WPd4Au (Pmmm)

The starting structure is a calculated one from the Alexandria database (agm005893514).

PBEsol: plane-wave DFT, gave the structure
HSE06: hybrid DFT, relaxed for itself

Computing times, on virtual CPUs of a shared AMD EPYC server
Method | k-points | One run
PBEsol | 13×9×5 | 28 s on 1 CPU
r2SCAN | 13×9×5 | 55 s on 1 CPU
HSE03 | 11×7×4 | 51 s on 4 CPUs
HSE06 | 11×7×4 | 44 s on 4 CPUs
One run is the wall time to compute the 6-atom cell from scratch, at fixed geometry with those k-points, plus any analysis of its bands, orbitals and charges, which differs between methods.

The plasma energy is the unscreened one, from the bands' slopes on the Fermi surface, which was sampled on a fine grid of its own, and not on the k-mesh. It is not the plasmon's energy, which is shifted by transitions between bands. Among metals that have been measured, Drude fits to optical data mostly come within 10% of such values for simple and noble metals. They are up to about 40% lower for transition metals and their compounds, and lower still for strongly correlated ones. The mean over directions is a root mean square. Spin-orbit coupling can matter with Au and W: in tests on metals with 5d elements, it lowered the plasma energy by 5% typically and 17% at most. The resistivity is only the part that phonons cause in a perfect, ordered crystal, by the Boltzmann equation with harmonic phonons and no thermal expansion. In tests, half of 74 compounds measured 1.1 to 2 times r2SCAN's value, or 1.2 to 2.1 times PBEsol's, in part from their defects. A quarter measured more, carbides often several times as much, and a few about a third less than was computed. Spin-orbit coupling is left out, and can matter with Au or W: in tests with Ta, W, Re, Ir and Pt, leaving it out put the resistivity 4 to 36% low. The mean over directions is the inverse of the mean conductivity, and is near a polycrystal's value. HSE06 tends to make a metal's bands too wide and its moments too large, so a GGA is often nearer to measurement.

The crystal is orthorhombic (Pmmm). Its primitive cell in extended XYZ format, in Å:
6
Lattice="2.7678 0 0 0 3.9502 0 0 0 8.2149" pbc="T T T"
Pd 0 0 2.647
Pd 0 0 5.568
Pd 1.384 1.975 1.316
Pd 1.384 1.975 6.899
W 0 0 0
Au 1.384 1.975 4.107

Method | Formation energy (eV/atom) | Volume per atom (Å³) | Resistivity from phonons at 300 K (mean over directions), in μΩ cm | Drude plasma energy (mean over directions), in eV
PBEsol | −0.121 | 14.97 | 11.4 | 5.18
HSE06 | −0.133 | 15.23 | n/a | n/a

It has no band gap in PBEsol, and the states at the Fermi level are mainly Pd d and W d. It has none in HSE03 or HSE06 either.

At 0 K, PBEsol finds no imaginary vibration in a supercell of 180 atoms, though the machine-learned potential PET-OMat-S finds it unstable, with imaginary vibration in a supercell of 48 atoms (down to 27i cm⁻¹).